Relaxed structures: CsPbBr3

Biaxial strain was applied to CsPbBr3 in the (010) plane. Positive strain is tensile. Indices refer to the conventional cell of the ordered crystal (Cmcm). The atoms and the rest of the lattice relaxed, so that the only stress is the imposed one.

CsPbBr3 (Cmcm), +1.2% biaxial strain in the (010) plane, relaxed in r2SCAN:
{"group": "Cmcm", "cell": {"a": 4.565, "b": 14.531, "c": 11.748}, "sites": [["Br", "4c", 0, 0.0512, 0.25], ["Br", "8f", 0, 0.3629, 0.0412], ["Cs", "4c", 0, 0.2509, 0.75], ["Pb", "4a", 0, 0, 0]]}

CsPbBr3 (Cmcm), +1.2% biaxial strain in the (010) plane, relaxed in PBEsol:
{"group": "Cmcm", "cell": {"a": 4.504, "b": 14.253, "c": 11.609}, "sites": [["Br", "4c", 0, 0.0523, 0.25], ["Br", "8f", 0, 0.3611, 0.0408], ["Cs", "4c", 0, 0.251, 0.75], ["Pb", "4a", 0, 0, 0]]}

CsPbBr3 (Cmcm), +2.4% biaxial strain in the (010) plane, relaxed in r2SCAN:
{"group": "Cmcm", "cell": {"a": 4.619, "b": 14.242, "c": 11.887}, "sites": [["Br", "4c", 0, 0.0479, 0.25], ["Br", "8f", 0, 0.3618, 0.04], ["Cs", "4c", 0, 0.2501, 0.75], ["Pb", "4a", 0, 0, 0]]}

CsPbBr3 (Cmcm), +2.4% biaxial strain in the (010) plane, relaxed in PBEsol:
{"group": "Cmcm", "cell": {"a": 4.558, "b": 13.952, "c": 11.747}, "sites": [["Br", "4c", 0, 0.0486, 0.25], ["Br", "8f", 0, 0.3599, 0.0396], ["Cs", "4c", 0, 0.2502, 0.75], ["Pb", "4a", 0, 0, 0]]}

CsPbBr3 (Cmcm), +3.6% biaxial strain in the (010) plane, relaxed in r2SCAN:
{"group": "Cmcm", "cell": {"a": 4.673, "b": 13.98, "c": 12.026}, "sites": [["Br", "4c", 0, 0.045, 0.25], ["Br", "8f", 0, 0.361, 0.0392], ["Cs", "4c", 0, 0.2497, 0.75], ["Pb", "4a", 0, 0, 0]]}

CsPbBr3 (Cmcm), +3.6% biaxial strain in the (010) plane, relaxed in PBEsol:
{"group": "Cmcm", "cell": {"a": 4.611, "b": 13.681, "c": 11.885}, "sites": [["Br", "4c", 0, 0.0452, 0.25], ["Br", "8f", 0, 0.3589, 0.0388], ["Cs", "4c", 0, 0.2499, 0.75], ["Pb", "4a", 0, 0, 0]]}

CsPbBr3 (Cmcm), +3.6% biaxial strain in the (010) plane, other dimensions held, relaxed in r2SCAN:
{"group": "Cmcm", "cell": {"a": 4.673, "b": 14.842, "c": 12.026}, "sites": [["Br", "4c", 0, 0.0497, 0.25], ["Br", "8f", 0, 0.3668, 0.04], ["Cs", "4c", 0, 0.2539, 0.75], ["Pb", "4a", 0, 0, 0]]}

CsPbBr3 (Cmcm), +3.6% biaxial strain in the (010) plane, other dimensions held, relaxed in PBEsol:
{"group": "Cmcm", "cell": {"a": 4.611, "b": 14.575, "c": 11.885}, "sites": [["Br", "4c", 0, 0.0505, 0.25], ["Br", "8f", 0, 0.3655, 0.0398], ["Cs", "4c", 0, 0.2549, 0.75], ["Pb", "4a", 0, 0, 0]]}
